Relaxed structures from a DFT study of P on O's site in BeO (P63mc)

They can include metastable forms, forms that only their symmetry keeps from distorting, and reference structures, such as a clean host or a free molecule. Many lattices were held, and may come from another functional.

A supercell with the defect (36 Be, 35 O and 1 P atoms, charge -1), relaxed in r2SCAN:
72
Lattice="8.0785 0 0 4.0393 6.9962 0 0 0 8.7474" pbc="T T T"
Be 2.681 1.539 0.002
Be 5.401 1.539 0.002
Be 4.041 3.885 0.025
Be 6.753 3.881 0.002
Be 9.408 3.881 0.002
Be 5.393 6.237 0.002
Be 8.08 6.218 0.002
Be 10.768 6.237 0.002
P 8.081 1.553 1.643
O 2.777 1.538 1.655
O 5.306 1.538 1.655
O 4.041 3.885 1.661
O 6.707 3.964 1.655
O 9.455 3.964 1.655
O 5.442 6.154 1.655
O 8.081 6.217 1.661
O 10.719 6.154 1.655
Be 4.038 0.776 2.192
Be 2.676 3.102 2.178
Be 5.401 3.101 2.178
Be 6.733 5.444 2.192
Be 9.422 5.444 2.192
Be 4.038 5.461 2.178
Be 1.539 0.667 2.284
Be 6.537 0.667 2.284
Be 8.077 3.334 2.284
O 2.691 3.111 3.841
O 5.384 3.111 3.841
O 4.038 5.443 3.841
O 1.423 0.734 3.932
O 6.653 0.734 3.932
O 4.038 0.774 3.853
O 8.077 3.201 3.932
O 6.735 5.445 3.853
O 9.419 5.445 3.853
Be 8.08 1.553 4.238
Be 2.718 1.558 4.399
Be 5.364 1.558 4.398
Be 4.041 3.885 4.367
Be 6.718 3.903 4.399
Be 9.443 3.903 4.398
Be 5.395 6.195 4.398
Be 8.08 6.217 4.387
Be 10.766 6.195 4.399
O 2.719 1.571 6.025
O 5.363 1.571 6.025
O 8.081 1.553 5.984
O 4.041 3.885 6.034
O 6.707 3.898 6.025
O 9.454 3.898 6.025
O 5.385 6.188 6.025
O 8.081 6.217 6.033
O 10.776 6.188 6.025
Be 1.362 0.769 6.487
Be 6.715 0.769 6.487
Be 8.078 3.13 6.487
Be 4.038 0.782 6.577
Be 2.697 3.114 6.577
Be 5.38 3.114 6.577
Be 4.038 5.437 6.577
Be 6.728 5.441 6.577
Be 9.427 5.441 6.577
O 1.398 0.748 8.087
O 6.678 0.748 8.087
O 8.077 3.172 8.087
O 4.038 0.774 8.209
O 2.69 3.11 8.226
O 5.386 3.11 8.226
O 4.038 5.445 8.226
O 6.735 5.445 8.209
O 9.42 5.445 8.209
Be 8.08 1.553 8.467

A supercell with the defect (96 Be, 95 O and 1 P atoms, charge -1), relaxed in r2SCAN:
192
Lattice="10.7714 0 0 5.3857 9.3283 0 0 0 13.1211" pbc="T T T"
Be 2.683 1.54 0.001
Be 8.088 1.54 0.001
Be 4.033 3.883 0.009
Be 6.738 3.883 0.009
Be 9.442 3.885 0.001
Be 12.101 3.885 0.001
Be 5.386 6.226 0.009
Be 6.739 8.566 0.001
Be 14.803 8.566 0.001
O 2.807 1.536 1.656
O 7.964 1.536 1.656
O 5.386 1.555 1.651
P 10.771 1.555 1.654
O 4.043 3.888 1.657
O 6.729 3.888 1.657
O 9.383 3.994 1.656
O 12.159 3.994 1.656
O 5.385 6.215 1.657
O 8.078 6.218 1.651
O 10.771 6.238 1.657
O 13.464 6.219 1.651
O 6.804 8.461 1.656
O 9.442 8.541 1.657
O 12.101 8.541 1.657
O 14.738 8.461 1.656
Be 4.085 0.773 2.192
Be 6.687 0.773 2.192
Be 2.673 3.098 2.186
Be 5.386 3.111 2.183
Be 8.099 3.098 2.186
Be 4.041 5.441 2.183
Be 6.732 5.441 2.183
Be 9.407 5.483 2.193
Be 12.137 5.483 2.193
Be 8.106 7.737 2.193
Be 13.438 7.736 2.193
Be 5.386 7.798 2.186
Be 10.772 7.774 2.191
Be 1.558 0.656 2.284
Be 9.214 0.656 2.283
Be 10.772 3.353 2.284
O 5.386 3.109 3.843
O 4.039 5.442 3.843
O 6.733 5.442 3.843
O 1.432 0.728 3.937
O 9.34 0.728 3.937
O 4.06 0.773 3.857
O 6.712 0.773 3.857
O 2.691 3.109 3.852
O 8.081 3.108 3.852
O 10.772 3.208 3.937
O 9.419 5.462 3.857
O 12.124 5.462 3.857
O 5.386 7.776 3.852
O 8.094 7.759 3.857
O 10.772 7.774 3.851
O 13.45 7.759 3.857
Be 10.771 1.554 4.236
Be 2.718 1.554 4.408
Be 5.386 1.554 4.384
Be 8.054 1.554 4.408
Be 4.038 3.886 4.369
Be 6.733 3.886 4.369
Be 9.413 3.908 4.408
Be 12.13 3.908 4.408
Be 5.386 6.22 4.369
Be 8.079 6.219 4.384
Be 10.771 6.223 4.383
Be 13.464 6.219 4.384
Be 6.745 8.53 4.408
Be 9.429 8.548 4.383
Be 12.114 8.548 4.383
Be 14.798 8.529 4.408
O 5.386 1.558 6.037
O 10.771 1.554 6.012
O 4.045 3.89 6.029
O 6.727 3.89 6.029
O 5.386 6.213 6.029
O 8.075 6.217 6.037
O 10.771 6.22 6.036
O 13.467 6.217 6.037
O 9.426 8.55 6.036
O 12.116 8.55 6.036
O 2.709 1.563 6.052
O 8.062 1.563 6.052
O 9.409 3.897 6.052
O 12.133 3.897 6.052
O 6.733 8.532 6.052
O 14.809 8.532 6.052
Be 1.339 0.782 6.54
Be 9.433 0.782 6.54
Be 10.772 3.1 6.54
Be 4.044 0.778 6.57
Be 6.728 0.778 6.57
Be 2.702 3.115 6.569
Be 5.386 3.112 6.563
Be 8.07 3.115 6.569
Be 4.042 5.44 6.563
Be 6.73 5.44 6.563
Be 9.423 5.445 6.57
Be 12.12 5.446 6.57
Be 5.386 7.763 6.569
Be 8.081 7.77 6.57
Be 10.772 7.774 6.567
Be 13.462 7.77 6.57
O 1.35 0.776 8.201
O 4.046 0.774 8.214
O 6.726 0.774 8.214
O 9.423 0.776 8.201
O 2.702 3.115 8.21
O 5.386 3.111 8.217
O 8.07 3.115 8.21
O 10.772 3.113 8.201
O 4.041 5.441 8.217
O 6.731 5.441 8.217
O 9.425 5.449 8.214
O 12.119 5.449 8.214
O 5.386 7.764 8.21
O 8.085 7.77 8.214
O 10.772 7.774 8.216
O 13.458 7.77 8.214
Be 2.698 1.557 8.73
Be 8.073 1.557 8.73
Be 10.771 1.554 8.723
Be 9.42 3.89 8.73
Be 12.123 3.89 8.73
Be 6.732 8.544 8.73
Be 14.81 8.544 8.73
Be 5.386 1.555 8.752
Be 4.041 3.888 8.755
Be 6.73 3.888 8.755
Be 5.386 6.217 8.755
Be 8.078 6.218 8.752
Be 10.771 6.22 8.75
Be 13.465 6.218 8.752
Be 9.426 8.55 8.75
Be 12.116 8.55 8.75
O 2.709 1.562 10.366
O 5.386 1.557 10.397
O 8.062 1.562 10.366
O 10.771 1.554 10.363
O 4.042 3.888 10.404
O 6.729 3.888 10.404
O 9.41 3.897 10.366
O 12.133 3.897 10.366
O 5.386 6.215 10.404
O 8.076 6.217 10.397
O 10.771 6.22 10.395
O 13.466 6.217 10.397
O 6.734 8.533 10.366
O 14.809 8.533 10.366
O 9.426 8.55 10.395
O 12.117 8.55 10.395
Be 1.374 0.762 10.869
Be 4.041 0.779 10.933
Be 6.731 0.779 10.932
Be 9.398 0.762 10.869
Be 2.691 3.108 10.931
Be 5.386 3.11 10.942
Be 8.081 3.108 10.931
Be 10.772 3.141 10.87
Be 4.04 5.442 10.942
Be 6.732 5.442 10.942
Be 9.424 5.442 10.933
Be 12.12 5.442 10.933
Be 5.386 7.777 10.931
Be 8.079 7.772 10.932
Be 10.772 7.774 10.935
Be 13.465 7.772 10.932
O 1.404 0.744 12.462
O 9.368 0.744 12.462
O 10.772 3.176 12.462
O 4.049 0.773 12.575
O 6.723 0.773 12.575
O 2.688 3.106 12.586
O 5.386 3.109 12.589
O 8.085 3.106 12.586
O 4.039 5.442 12.589
O 6.733 5.442 12.589
O 9.424 5.452 12.575
O 12.119 5.452 12.575
O 5.386 7.78 12.586
O 8.087 7.768 12.575
O 10.772 7.774 12.58
O 13.456 7.768 12.575
Be 10.771 1.555 12.847
Be 5.386 1.55 13.12
Be 8.082 6.221 13.12
Be 10.771 6.22 13.118
Be 13.461 6.221 13.12
Be 9.426 8.55 13.118
Be 12.116 8.55 13.118

A supercell with the defect (36 Be, 35 O and 1 P atoms, charge -1), relaxed in HSE06 with r2SCAN's correction to the forces for the k-mesh:
72
Lattice="8.0527 0 0 4.0263 6.9738 0 0 0 8.7199" pbc="T T T"
Be 2.671 1.534 0.002
Be 5.385 1.535 0.002
Be 4.028 3.873 0.025
Be 6.732 3.867 0.002
Be 9.377 3.867 0.002
Be 5.375 6.218 0.002
Be 8.054 6.198 0.002
Be 10.734 6.218 0.002
O 2.767 1.533 1.65
O 5.29 1.533 1.65
P 8.055 1.548 1.637
O 6.686 3.951 1.65
O 9.424 3.95 1.65
O 5.424 6.135 1.65
O 10.685 6.135 1.65
O 4.028 3.873 1.657
O 8.055 6.197 1.657
Be 4.025 0.772 2.186
Be 2.667 3.091 2.172
Be 5.384 3.091 2.172
Be 4.025 5.445 2.172
Be 6.713 5.427 2.186
Be 9.39 5.427 2.187
Be 1.538 0.663 2.279
Be 6.513 0.662 2.279
Be 8.052 3.328 2.279
O 4.025 0.771 3.841
O 2.683 3.101 3.83
O 5.367 3.101 3.83
O 4.025 5.426 3.83
O 6.714 5.428 3.841
O 9.389 5.428 3.841
O 1.418 0.732 3.918
O 6.632 0.732 3.919
O 8.051 3.19 3.919
Be 8.054 1.548 4.219
Be 2.71 1.555 4.384
Be 5.347 1.554 4.384
Be 4.028 3.873 4.354
Be 6.695 3.891 4.384
Be 9.413 3.891 4.384
Be 5.377 6.174 4.384
Be 8.054 6.198 4.374
Be 10.732 6.174 4.384
O 8.055 1.548 5.961
O 2.711 1.566 6.006
O 5.346 1.566 6.006
O 4.028 3.873 6.015
O 6.685 3.885 6.006
O 9.424 3.885 6.006
O 5.368 6.168 6.006
O 8.055 6.197 6.015
O 10.742 6.168 6.006
Be 1.357 0.767 6.464
Be 6.694 0.767 6.464
Be 8.052 3.119 6.464
Be 4.025 0.779 6.557
Be 2.688 3.103 6.557
Be 5.363 3.104 6.557
Be 4.025 5.419 6.557
Be 6.707 5.424 6.557
Be 9.396 5.424 6.557
O 1.392 0.747 8.061
O 6.658 0.747 8.061
O 8.051 3.16 8.061
O 4.025 0.772 8.184
O 2.681 3.1 8.2
O 5.369 3.1 8.2
O 4.025 5.428 8.2
O 6.713 5.428 8.184
O 9.39 5.428 8.184
Be 8.054 1.549 8.434

A supercell with the defect (36 Be, 35 O and 1 P atoms, charge -1), relaxed in PBEsol with r2SCAN's correction to the forces for the k-mesh:
72
Lattice="8.0834 0 0 4.0417 7.0004 0 0 0 8.7516" pbc="T T T"
Be 2.68 1.54 0.003
Be 5.407 1.54 0.003
Be 4.044 3.888 0.026
Be 6.758 3.88 0.003
Be 9.412 3.88 0.003
Be 5.395 6.242 0.003
Be 8.085 6.221 0.003
Be 10.776 6.243 0.003
P 8.085 1.554 1.644
O 2.777 1.539 1.656
O 5.311 1.539 1.655
O 4.044 3.888 1.665
O 6.711 3.965 1.655
O 9.46 3.965 1.655
O 5.444 6.159 1.655
O 8.086 6.221 1.663
O 10.727 6.159 1.655
Be 4.041 0.774 2.196
Be 2.676 3.102 2.18
Be 5.405 3.102 2.18
Be 6.74 5.449 2.196
Be 9.425 5.449 2.196
Be 4.041 5.467 2.18
Be 1.545 0.664 2.288
Be 6.536 0.664 2.288
Be 8.082 3.343 2.288
O 2.693 3.113 3.843
O 5.387 3.113 3.843
O 4.04 5.446 3.843
O 1.425 0.734 3.933
O 6.655 0.733 3.933
O 4.04 0.774 3.854
O 8.082 3.205 3.933
O 6.739 5.449 3.854
O 9.425 5.449 3.854
Be 8.085 1.554 4.216
Be 2.721 1.561 4.401
Be 5.366 1.561 4.401
Be 4.044 3.888 4.371
Be 6.719 3.905 4.401
Be 9.451 3.905 4.401
Be 5.397 6.196 4.401
Be 8.085 6.221 4.391
Be 10.774 6.196 4.401
O 2.722 1.572 6.028
O 5.366 1.572 6.028
O 8.086 1.554 5.978
O 4.044 3.888 6.037
O 6.71 3.9 6.028
O 9.461 3.9 6.028
O 5.388 6.19 6.028
O 8.086 6.221 6.037
O 10.783 6.19 6.028
Be 1.361 0.771 6.484
Be 6.72 0.771 6.484
Be 8.082 3.13 6.484
Be 4.041 0.782 6.582
Be 2.699 3.116 6.582
Be 5.383 3.116 6.582
Be 4.041 5.44 6.582
Be 6.733 5.445 6.582
Be 9.432 5.445 6.582
O 1.397 0.75 8.09
O 6.683 0.75 8.09
O 8.082 3.173 8.09
O 4.04 0.776 8.216
O 2.692 3.112 8.231
O 5.389 3.112 8.231
O 4.04 5.448 8.231
O 6.738 5.448 8.216
O 9.426 5.448 8.216
Be 8.085 1.554 8.462
